Relaxed structures: LaAgCu2F8

In LaAgCu2F8, one Cu atom in 4 (site 2 of 2) was replaced by Al or Au. All runs used one cell of 24 atoms, in which the atoms and the lattice relaxed.

LaAgCu2F8 (C2), relaxed in PBEsol (GPAW):
{"group": "C2", "cell": {"a": 7.96, "b": 10.293, "c": 5.629, "beta": 134.99}, "sites": [["Ag", "2a", 0, 0.0013, 0], ["Cu", "2a", 0, 0.5003, 0], ["Cu", "2b", 0, 0.751, 0.5], ["F", "4c", 0.1367, 0.4505, 0.8375], ["F", "4c", 0.1413, 0.7963, 0.3441], ["F", "4c", 0.2003, 0.0487, 0.5634], ["F", "4c", 0.2033, 0.2032, 0.062], ["La", "2b", 0, 0.2501, 0.5]]}

Au substituting for Cu (site 2 of 2) in LaAgCu2F8 (C2), 1 in 4, relaxed in PBEsol (GPAW) (doubtful):
24
Lattice="-2.8432 2.852 5.0962 2.8432 -2.852 5.0962 5.6898 5.7075 0" pbc="T T T"
F 6.652 4.419 2.046
F -0.605 0.883 2.175
Cu 5.689 2.855 2.576
La 2.846 5.707 2.633
F 1.981 2.258 2.726
F 4.157 3.835 3.243
F 1.732 -0.736 4.576
F 3.956 0.738 4.576
F 1.676 4.894 4.609
F 4.016 6.519 4.609
Cu 0.046 0.069 5.112
Ag 2.929 2.912 5.068
Cu -0.044 5.637 5.112
F 0.863 1.798 5.45
F -0.861 3.908 5.45
F 6.34 1.603 5.785
F 5.038 4.106 5.785
F 1.883 4.142 7.142
F 3.45 1.971 7.271
Au 2.844 0.001 7.556
La 0.001 2.853 7.577
F 0.863 0.596 7.822
F 4.377 4.726 8.339
Ag 5.606 5.649 10.164
